Au2ClF3 (P-1)

Au2ClF3 was built from AuF2 (P21/c) by replacing 25% of the F by Cl in an ordered pattern, then rearranging the Cl and F atoms into a pattern of space group P1.

How was it computed?
rVV10: plane-wave DFT (our DFT code), gave the structure
HSE06+D3(BJ): hybrid DFT (our DFT code), at the rVV10 geometry
mBEEF: meta-GGA DFT (VASP), at the rVV10 geometry

Computing times, on virtual CPUs of a shared AMD EPYC server
Method | k-points | One run
rVV10 (our DFT code) | 6×6×6 | 2.4 min on 1 CPU
mBEEF (VASP) | 6×6×6 | not given
r2SCAN+D3(BJ) (VASP) | 6×6×6 | not given
HSE06+D3(BJ) (our DFT code) | 3×3×3 | 56 s on 2 CPUs
One run is the wall time to compute the 12-atom cell from scratch, at fixed geometry with those k-points, plus any analysis of its bands, orbitals and charges, which differs between methods.

An atom moved by 1.5 Å as the cell relaxed, so its bonds may not be those that it was built with. The cell's proportions changed by 58% as it relaxed. mBEEF is a meta-GGA that was fitted to molecules, solids and adsorption together. mBEEF typically makes a semiconductor's gap 0.5 eV too narrow. The geometry comes from the rVV10 functional, which tends to make lattice constants too large, by up to about 3%.

Where are the atoms?
The crystal is triclinic (P-1). Its primitive cell in POSCAR format:
Au2ClF3
1.0
0.5534 1.1537 6.2608
0.0709 -7.8789 -1.186
4.2826 3.2624 -2.5731
F Cl Au
6 2 4
Direct
0.2968 0.0804 0.0477
0.9386 0.6879 0.1606
0.2032 0.4196 0.9523
0.5614 0.8121 0.8394
0.8526 0.6489 0.6189
0.6474 0.8511 0.3811
0.4771 0.1959 0.6931
0.0229 0.3041 0.3069
0.5667 0.5472 0.0603
0.9333 0.9528 0.9397
0.75 0.25 0.5
0.25 0.75 0.5

What does the calculation predict?
Property | Method and value
Band gap (eV) | rVV10 gives 0.31, HSE06+D3(BJ) gives 1.13, mBEEF gives 0.42
Formation energy (eV/atom) | rVV10 gives −0.819
Volume per atom (Å³) | rVV10 gives 18.37
Bulk modulus (GPa) | rVV10 gives 29
Harmonic-mean hole mass (m_e) | rVV10 gives 1.29

In rVV10 the gap is indirect; the valence edge is mainly Au d and F p; the conduction edge is mainly Au d and F p.

What is known of its stability?
At 0 K, rVV10 finds no imaginary vibration at the zone centre.